Relaxed structures: Sc2GaAl3N6

The Al and Ga atoms of Sc2GaAl3N6 were arranged in different patterns on the sites that they share. All patterns used one cell of 24 atoms with 8 of these sites, and the atoms and the lattice relaxed.

Sc2GaAl3N6 (C2/m), C2/m order with 57% unlike pairs, relaxed in PBE (VASP):
{"group": "C2/m", "cell": {"a": 9.503, "b": 4.329, "c": 6.033, "beta": 107.74}, "sites": [["Al", "2d", 0, 0.5, 0.5], ["Al", "4i", 0.1642, 0, 0.8319], ["Ga", "2b", 0, 0.5, 0], ["N", "2a", 0, 0, 0], ["N", "2c", 0, 0, 0.5], ["N", "4i", 0.1603, 0.5, 0.8382], ["N", "4i", 0.1659, 0.5, 0.3291], ["Sc", "4i", 0.1676, 0, 0.3287]]}

Sc2GaAl3N6 (Cm), relaxed in PBE (VASP):
{"group": "Cm", "cell": {"a": 9.513, "b": 4.329, "c": 6.014, "beta": 107.95}, "sites": [["Al", "2a", 0.0006, 0.5, 0.9989], ["Al", "2a", 0.0006, 0.5, 0.5024], ["Al", "2a", 0.1642, 0, 0.8318], ["Ga", "2a", 0.3362, 0.5, 0.1674], ["N", "2a", 0.003, 0, 0.5071], ["N", "2a", 0.0049, 0, 0.9955], ["N", "2a", 0.1545, 0.5, 0.8351], ["N", "2a", 0.1561, 0.5, 0.3247], ["N", "2a", 0.3375, 0, 0.6786], ["N", "2a", 0.3431, 0, 0.1582], ["Sc", "2a", 0.168, 0, 0.3283], ["Sc", "2a", 0.3317, 0.5, 0.6721]]}

Sc2GaAl3N6 (C2/m), C2/m order with 43% unlike pairs, relaxed in PBE (VASP):
{"group": "C2/m", "cell": {"a": 9.481, "b": 4.33, "c": 6.044, "beta": 108.28}, "sites": [["Al", "2b", 0, 0.5, 0], ["Al", "4i", 0.1634, 0, 0.835], ["Ga", "2d", 0, 0.5, 0.5], ["N", "2a", 0, 0, 0], ["N", "2c", 0, 0, 0.5], ["N", "4i", 0.1579, 0.5, 0.8444], ["N", "4i", 0.1688, 0.5, 0.3135], ["Sc", "4i", 0.1694, 0, 0.3288]]}
